Relaxed structures: ScInO3

In ScInO3, every In atom was replaced by Ga, Y or Bi. Each began in the structure of ScInO3, and the atoms and the lattice relaxed within its symmetry.

ScInO3 (R-3), relaxed in r2SCAN:
{"group": "R-3", "cell": {"a": 5.418, "c": 14.407}, "sites": [["In", "6c", 0, 0, 0.3579], ["O", "18f", 0.0082, 0.3029, 0.7519], ["Sc", "6c", 0, 0, 0.1455]]}

ScGaO3 (R-3), relaxed in r2SCAN:
{"group": "R-3", "cell": {"a": 5.157, "c": 13.855}, "sites": [["Ga", "6c", 0, 0, 0.3519], ["O", "18f", 0.0158, 0.7059, 0.2529], ["Sc", "6c", 0, 0, 0.141]]}

ScYO3 (R-3), relaxed in r2SCAN:
{"group": "R-3", "cell": {"a": 5.542, "c": 14.708}, "sites": [["O", "18f", 0.0211, 0.3056, 0.753], ["Sc", "6c", 0, 0, 0.1478], ["Y", "6c", 0, 0, 0.3625]]}

ScBiO3 (R-3), relaxed in r2SCAN:
{"group": "R-3", "cell": {"a": 5.714, "c": 14.601}, "sites": [["Bi", "6c", 0, 0, 0.3623], ["O", "18f", 0.0296, 0.4152, 0.4178], ["Sc", "6c", 0, 0, 0.1462]]}

ScBiO3 (R-3), relaxed in PBEsol:
{"group": "R-3", "cell": {"a": 5.674, "c": 14.683}, "sites": [["Bi", "6c", 0, 0, 0.363], ["O", "18f", 0.0281, 0.6183, 0.4191], ["Sc", "6c", 0, 0, 0.1472]]}

ScYO3 (R-3), held on the lattice of ScInO3, relaxed in r2SCAN:
{"group": "R-3", "cell": {"a": 5.418, "c": 14.408}, "sites": [["O", "18f", 0.0242, 0.7181, 0.7524], ["Sc", "6c", 0, 0, 0.1477], ["Y", "6c", 0, 0, 0.364]]}

ScYO3 (R-3), held on the lattice of ScInO3, relaxed in PBEsol:
{"group": "R-3", "cell": {"a": 5.41, "c": 14.35}, "sites": [["O", "18f", 0.0243, 0.7187, 0.7522], ["Sc", "6c", 0, 0, 0.1475], ["Y", "6c", 0, 0, 0.3641]]}
